Relaxed structures: Cu9In2Ge

The In and Ge atoms of Cu9In2Ge were arranged in different patterns on the sites that they share. All patterns used one cell of 24 atoms with 6 of these sites, and the atoms and the lattice relaxed.

Cu9In2Ge (I4/mmm), I4/mmm order with 67% unlike pairs, relaxed in PBEsol:
{"group": "I4/mmm", "cell": {"a": 5.312, "c": 22.384}, "sites": [["Cu", "4c", 0, 0.5, 0], ["Cu", "8f", 0.25, 0.25, 0.25], ["Cu", "8g", 0, 0.5, 0.1686], ["Cu", "16m", 0.2439, 0.2439, 0.4138], ["Ge", "4e", 0, 0, 0.331], ["In", "2a", 0, 0, 0], ["In", "2b", 0, 0, 0.5], ["In", "4e", 0, 0, 0.1664]]}

Cu9In2Ge (I4/mmm), I4/mmm order with 56% unlike pairs, relaxed in r2SCAN:
{"group": "I4/mmm", "cell": {"a": 5.34, "c": 22.444}, "sites": [["Cu", "4d", 0, 0.5, 0.25], ["Cu", "8g", 0, 0.5, 0.0816], ["Cu", "8h", 0.2382, 0.2382, 0], ["Cu", "16m", 0.2432, 0.2432, 0.1636], ["Ge", "4e", 0, 0, 0.0838], ["In", "4e", 0, 0, 0.253], ["In", "4e", 0, 0, 0.4189]]}

Cu9In2Ge (I4/mmm), I4/mmm order with 56% unlike pairs, relaxed in PBEsol:
{"group": "I4/mmm", "cell": {"a": 5.314, "c": 22.346}, "sites": [["Cu", "4d", 0, 0.5, 0.25], ["Cu", "8g", 0, 0.5, 0.0817], ["Cu", "8h", 0.2387, 0.2387, 0], ["Cu", "16m", 0.2435, 0.2435, 0.1637], ["Ge", "4e", 0, 0, 0.0836], ["In", "4e", 0, 0, 0.2528], ["In", "4e", 0, 0, 0.4188]]}
